Relaxed structures: La3FeAl2O9

Biaxial strain was applied to La3FeAl2O9 in the (001) plane. Positive strain is tensile. The atoms and the rest of the lattice relaxed, so that the only stress is the imposed one.

La3FeAl2O9 (P4/mmm), +0.8% biaxial strain in the (001) plane, spin-polarized, relaxed in PBEsol (VASP):
{"group": "P4/mmm", "cell": {"a": 3.803, "c": 11.323}, "sites": [["Al", "2g", 0, 0, 0.3352], ["Fe", "1a", 0, 0, 0], ["La", "1d", 0.5, 0.5, 0.5], ["La", "2h", 0.5, 0.5, 0.1664], ["O", "1b", 0, 0, 0.5], ["O", "2f", 0, 0.5, 0], ["O", "2g", 0, 0, 0.1696], ["O", "4i", 0, 0.5, 0.3344]]}

La3FeAl2O9 (P4/mmm), +1.6% biaxial strain in the (001) plane, spin-polarized, relaxed in PBEsol (VASP):
{"group": "P4/mmm", "cell": {"a": 3.833, "c": 11.261}, "sites": [["Al", "2g", 0, 0, 0.3351], ["Fe", "1a", 0, 0, 0], ["La", "1d", 0.5, 0.5, 0.5], ["La", "2h", 0.5, 0.5, 0.1663], ["O", "1b", 0, 0, 0.5], ["O", "2f", 0, 0.5, 0], ["O", "2g", 0, 0, 0.1696], ["O", "4i", 0, 0.5, 0.3344]]}

La3FeAl2O9 (P4/mmm), +2.4% biaxial strain in the (001) plane, spin-polarized, relaxed in PBEsol (VASP):
{"group": "P4/mmm", "cell": {"a": 3.863, "c": 11.2}, "sites": [["Al", "2g", 0, 0, 0.3351], ["Fe", "1a", 0, 0, 0], ["La", "1d", 0.5, 0.5, 0.5], ["La", "2h", 0.5, 0.5, 0.1661], ["O", "1b", 0, 0, 0.5], ["O", "2f", 0, 0.5, 0], ["O", "2g", 0, 0, 0.1696], ["O", "4i", 0, 0.5, 0.3344]]}

La3FeAl2O9 (P4/mmm), +2.4% biaxial strain in the (001) plane, other dimensions held, spin-polarized, relaxed in PBEsol (VASP):
{"group": "P4/mmm", "cell": {"a": 3.863, "c": 11.387}, "sites": [["Al", "2g", 0, 0, 0.3352], ["Fe", "1a", 0, 0, 0], ["La", "1d", 0.5, 0.5, 0.5], ["La", "2h", 0.5, 0.5, 0.1663], ["O", "1b", 0, 0, 0.5], ["O", "2f", 0, 0.5, 0], ["O", "2g", 0, 0, 0.1696], ["O", "4i", 0, 0.5, 0.3345]]}
